AcLaTl2Te2Se2 (P2/m)

AcLaTl2Te2Se2 was built from AcLaTl2Se4 (P2/m) by replacing 50% of the Se by Te in an ordered pattern.

We optimised the atoms and lattice with plane-wave HSE06 in our DFT code, keeping the symmetry. We then ran rSCAN (VASP) on the result. For comparison we relaxed it with r2SCAN (our DFT code) and the machine-learned potential SevenNet-l3i5.

Computing times, on virtual CPUs of a shared Intel Xeon server
Method | k-points | One run
HSE06 (our DFT code) | 2×4×2 | 2.2 min on 2 CPUs
r2SCAN (our DFT code) | 3×5×3 | 2.4 min on 1 CPU
rSCAN (VASP) | 3×5×3 | not given
MGGAC (VASP) | 3×5×3 | not given
DD-PBE0 (our DFT code) | 2×3×2 | 77 s on 2 CPUs
SevenNet-l3i5 | n/a | under 1 s on 1 CPU
One run is the wall time to compute the 8-atom cell from scratch, at fixed geometry with those k-points, plus any analysis of its bands, orbitals and charges, which differs between methods. One run of DD-PBE0 (our DFT code) leaves out the run for its permittivity. Semilocal runs correct the energies, forces and stresses of HSE06 (our DFT code) for a coarse k-mesh, and a single run's time leaves them out.

Spin-orbit coupling is left out of the properties listed below, though the crystal holds Ac, Te and Tl. The HSE06 k-mesh is coarse, which can put its gap about 0.05 eV off.

The crystal is monoclinic (P2/m). Its primitive cell in POSCAR format:
AcLaTl2Te2Se2
1.0
7.9969 0 0.0357
0 4.5991 0
-2.6288 0 8.0265
Se Te La Tl Ac
2 2 1 2 1
Direct
0.2263 0 0.696
0.7737 0 0.304
0.2504 0.5 0.2635
0.7496 0.5 0.7365
0 0.5 0.5
0 0 0
0.5 0.5 0
0.5 0 0.5

La has 4 Se at 3.08 and 2 Te at 3.23 Å; Ac has 2 Se at 3.12 and 4 Te at 3.29 Å.

At 0 K, PBEsol in our DFT code finds a vibration that is very soft or unstable. Its HSE06 energy of mixing from AcLaTl2Se4 and AcLaTl2Te4 in the P2/m structure is +29 meV/atom.

Property | HSE06 | r2SCAN | SevenNet-l3i5 | rSCAN
Band gap (eV) | 1.86 | 1.64 | n/a | 1.64
Formation energy (eV/atom) | −1.445 | −1.478 | −1.288 | n/a
Volume per atom (Å³) | 36.95 | 36.93 | 37.69 | n/a
Bulk modulus (GPa) | 30 | 31 | 26 | n/a
Harmonic-mean electron mass (m_e) | n/a | 0.936 | n/a | n/a
Harmonic-mean hole mass (m_e) | n/a | 0.29 | n/a | n/a
Shear modulus (GPa) | 17 | 18 | 12 | n/a

In HSE06 the gap is indirect. PBEsol in our DFT code disagrees on the band gap, giving 1.06 eV.